Relaxed structures: HfIn

Films of HfIn with (010) faces were cut to different thicknesses. Each has the bulk's composition, and bare surfaces. The in-plane lattice was held at the bulk's, and all atoms relaxed.

The (010) surface of HfIn (Pnma), 4.1 Å film, relaxed in PBEsol (VASP):
8
Lattice="5.6867 0 0 0 7.5356 0 0 0 15.0434" pbc="T T F"
In 0.544 3.584 6.052
In 2.299 7.352 6.052
Hf 3.491 2.42 7.208
Hf 5.039 6.187 7.208
Hf 0.648 1.348 7.835
Hf 2.196 5.116 7.835
In 3.388 0.183 8.991
In 5.142 3.951 8.991

The (010) surface of HfIn (Pnma), 6.1 Å film, relaxed in PBEsol (VASP):
12
Lattice="5.6867 0 0 0 7.5356 0 0 0 17.0868" pbc="T T F"
In 0.227 3.234 6.007
In 2.616 7.002 6.007
Hf 2.971 2.631 6.94
Hf 5.559 6.399 6.94
In 3.66 0.317 8.543
Hf 0.796 1.331 8.543
In 4.87 4.085 8.543
Hf 2.048 5.099 8.543
Hf 2.971 2.631 10.147
Hf 5.559 6.399 10.147
In 0.227 3.234 11.08
In 2.616 7.002 11.08

The (010) surface of HfIn (Pnma), 8.2 Å film, relaxed in PBEsol (VASP):
16
Lattice="5.6867 0 0 0 7.5356 0 0 0 19.1302" pbc="T T F"
In 0.457 3.423 6.17
In 2.387 7.191 6.17
Hf 3.255 2.554 6.763
Hf 5.275 6.322 6.763
Hf 0.848 1.349 8.369
Hf 1.995 5.117 8.369
In 3.79 0.396 8.615
In 4.741 4.163 8.615
In 0.946 3.372 10.515
In 1.897 7.14 10.515
Hf 3.691 2.419 10.762
Hf 4.839 6.186 10.762
Hf 0.411 1.214 12.367
Hf 2.432 4.982 12.367
In 3.3 0.345 12.96
In 5.23 4.113 12.96
